InGa4AsN3Sb (Cm)

This crystal was derived from InGa4As4Sb (Cm; itself made from GaAs by substitution) by replacing 75% of the As by N in an ordered pattern.

Method
The geometry is from r2SCAN (our DFT code, 500 eV cutoff) under symmetry constraints. Values from PBEsol (our DFT code) and the machine-learned potential PET-OMAD-S follow a separate relaxation.

Computing times, on virtual CPUs of a shared AMD EPYC server
Method | k-points | One run
r2SCAN (our DFT code) | 8×8×8 | 3.4 min on 2 CPUs
r2SCAN (VASP) | 8×8×8 | not given
PBEsol (our DFT code) | 8×8×8 | 2.8 min on 1 CPU
r2SCAN+SOC (our DFT code) | 8×8×8 | 3.2 min on 4 CPUs
SCAN+rVV10 (VASP) | 8×8×8 | not given
HSE06 (our DFT code) | 8×8×8 | 2.8 min on 12 CPUs
PET-OMAD-S | n/a | under 1 s on 1 CPU
One run is the wall time to compute the 10-atom cell from scratch, at fixed geometry with those k-points, plus any analysis of its bands, orbitals and charges, which differs between methods.

The density of states is a broadened average over interpolated bands, and can be 20% or more from the value at the Fermi level itself.

Structure
The crystal is monoclinic (Cm). Its primitive cell in fractional coordinates:
a, b, c = 3.576, 6.34, 8.124 Å; α, β, γ = 76.01°, 102.71°, 106.38°
Ga 0.9646 0.9326 0.9966
Ga 0.851 0.4296 0.2724
Ga 0.6033 0.8574 0.3493
Ga 0.2161 0.6389 0.7933
N 0.7916 0.1384 0.4449
N 0.3956 0.924 0.8673
N 0.0058 0.7696 0.242
As 0.5951 0.5768 0.6134
In 0.3773 0.1462 0.6084
Sb 0.1994 0.3366 0.0623

Properties
Formation energy (eV/atom): r2SCAN gives −0.126, PBEsol gives −0.073, PET-OMAD-S gives −0.103
Volume per atom (Å³): r2SCAN gives 16.92, PBEsol gives 16.74, PET-OMAD-S gives 16.69
Bulk modulus (GPa): PET-OMAD-S gives 99
Density of states within 0.4 eV of E_F (states/eV per atom): r2SCAN gives 0.11, PBEsol gives 0.12

It has no band gap in r2SCAN. It has none in HSE06 either.

Stability
At 0 K, PET-OMAD-S finds no imaginary vibration in a supercell of 40 atoms. Its r2SCAN energy of mixing from InGa4As4Sb and InGa4N4Sb in the Cm structure is +104 meV/atom.